Orthorhombic Cs2K2NaLi3Te4 from first principles

This crystal was built from CsKNa2Te2 (P4mm) by replacing 75% of the Na by Li in an ordered pattern.

We optimised the atoms and lattice with plane-wave r2SCAN in our DFT code, keeping the symmetry. We then ran the hybrid HSE06 (VASP) on the result. For comparison we relaxed it with PBEsol (our DFT code).

Computing times, on virtual CPUs of a shared AMD EPYC server
Method | k-points | One run
r2SCAN (our DFT code) | 4×4×4 | 90 s on 1 CPU
PBEsol (our DFT code) | 4×4×4 | 69 s on 1 CPU
HISS (our DFT code) | 2×2×2 | 64 s on 1 CPU
HSE06 (VASP) | 2×2×2 | not given
One run is the wall time to compute the 12-atom cell from scratch, at fixed geometry with those k-points, plus any analysis of its bands, orbitals and charges, which differs between methods.

Spin-orbit coupling is left out of the properties listed below, though the crystal holds Te.

Property | r2SCAN | HSE06 | PBEsol
Band gap (eV) | 2.64 | 2.87 | 2.11
Formation energy (eV/atom) | −1.231 | n/a | −1.038
Volume per atom (Å³) | 34.82 | n/a | 33.32
Mean static permittivity | 9.1 | n/a | 9.7
Bulk modulus (GPa) | n/a | n/a | 17
Harmonic-mean electron mass (m_e) | 0.275 | n/a | 0.241

In r2SCAN the gap is indirect; the valence edge is mainly Te p; the conduction edge is mainly K s, Te s and Cs s.

At 0 K, r2SCAN finds no imaginary vibration at the zone centre. Its r2SCAN energy of mixing from CsKNa2Te2 and CsKLi2Te2 in the P4mm structure is +9 meV/atom.

The crystal is orthorhombic (Fmm2). Its primitive cell in extended XYZ format, in Å:
12
Lattice="0 7.1106 -0.0158 0 0.0158 -7.1106 -8.2633 -3.5632 3.5632" pbc="T T T"
Li -5.377 -1.782 1.782
Li -5.377 1.782 -1.782
Li -5.374 1.774 1.774
Na -5.366 -1.774 -1.774
K -2.78 0.014 -3.561
K -2.78 3.55 -0.002
Te -3.776 0.065 0.065
Te -3.776 3.499 -3.628
Te -6.884 0.079 -3.627
Te -6.884 3.484 0.064
Cs -8.244 -3.52 -3.52
Cs -8.244 -0.027 -0.027